Relaxed structures: Ta2VC3

One point defect at a time was put into Ta2VC3: C vacancy (next to 5 Ta and 1 V); V vacancy; Ta vacancy. The perfect cell has 30 atoms. Its lattice was held, and the atoms relaxed.

Ta2VC3 (I4/mmm), relaxed in r2SCAN (VASP):
{"group": "I4/mmm", "cell": {"a": 3.098, "c": 13.225}, "sites": [["C", "2b", 0, 0, 0.5], ["C", "4e", 0, 0, 0.1649], ["Ta", "4e", 0, 0, 0.3404], ["V", "2a", 0, 0, 0]]}

A neutral C vacancy (next to 5 Ta and 1 V) in Ta2VC3 (I4/mmm), 30-atom cell, relaxed in r2SCAN (VASP):
{"group": "I4", "cell": {"a": 6.928, "c": 13.225}, "sites": [["C", "2a", 0, 0, 0.0992], ["C", "2a", 0, 0, 0.7619], ["C", "8c", 0.1, 0.6979, 0.9359], ["C", "8c", 0.1006, 0.7012, 0.2641], ["C", "8c", 0.1019, 0.7019, 0.6001], ["Ta", "2a", 0, 0, 0.2528], ["Ta", "2a", 0, 0, 0.9416], ["Ta", "8c", 0.1021, 0.6978, 0.7618], ["Ta", "8c", 0.1061, 0.6919, 0.4391], ["V", "2a", 0, 0, 0.6076], ["V", "8c", 0.1193, 0.6857, 0.0994]]}

A neutral V vacancy in Ta2VC3 (I4/mmm), 30-atom cell, relaxed in r2SCAN (VASP):
{"group": "I4/m", "cell": {"a": 6.928, "c": 13.225}, "sites": [["C", "2b", 0, 0, 0.5], ["C", "4e", 0, 0, 0.1713], ["C", "8h", 0.0998, 0.6943, 0], ["C", "16i", 0.0998, 0.7002, 0.3368], ["Ta", "4e", 0, 0, 0.3441], ["Ta", "16i", 0.0974, 0.7036, 0.1586], ["V", "8h", 0.1261, 0.6901, 0.5]]}

A neutral V vacancy in Ta2VC3 (I4/mmm), 30-atom cell, relaxed in PBEsol (VASP):
{"group": "I4/m", "cell": {"a": 6.895, "c": 13.106}, "sites": [["C", "2b", 0, 0, 0.5], ["C", "4e", 0, 0, 0.1697], ["C", "8h", 0.1001, 0.6943, 0], ["C", "16i", 0.0999, 0.7004, 0.3369], ["Ta", "4e", 0, 0, 0.3427], ["Ta", "16i", 0.0975, 0.7031, 0.1603], ["V", "8h", 0.1232, 0.6919, 0.5]]}

A neutral Ta vacancy in Ta2VC3 (I4/mmm), 30-atom cell, relaxed in r2SCAN (VASP):
{"group": "I4", "cell": {"a": 6.928, "c": 13.225}, "sites": [["C", "2a", 0, 0, 0.0997], ["C", "2a", 0, 0, 0.4429], ["C", "2a", 0, 0, 0.7633], ["C", "8c", 0.099, 0.6948, 0.263], ["C", "8c", 0.1003, 0.7007, 0.9361], ["C", "8c", 0.1055, 0.702, 0.5999], ["Ta", "2a", 0, 0, 0.9277], ["Ta", "8c", 0.0978, 0.7038, 0.4372], ["Ta", "8c", 0.1182, 0.6966, 0.76], ["V", "2a", 0, 0, 0.6056], ["V", "8c", 0.0864, 0.7201, 0.1036]]}

A neutral Ta vacancy in Ta2VC3 (I4/mmm), 30-atom cell, relaxed in PBEsol (VASP):
{"group": "I4", "cell": {"a": 6.895, "c": 13.106}, "sites": [["C", "2a", 0, 0, 0.1016], ["C", "2a", 0, 0, 0.4419], ["C", "2a", 0, 0, 0.7632], ["C", "8c", 0.0985, 0.6976, 0.2627], ["C", "8c", 0.1, 0.7007, 0.9364], ["C", "8c", 0.1039, 0.7015, 0.5999], ["Ta", "2a", 0, 0, 0.9296], ["Ta", "8c", 0.0977, 0.7036, 0.4359], ["Ta", "8c", 0.1147, 0.6977, 0.7614], ["V", "2a", 0, 0, 0.6051], ["V", "8c", 0.088, 0.7179, 0.1031]]}
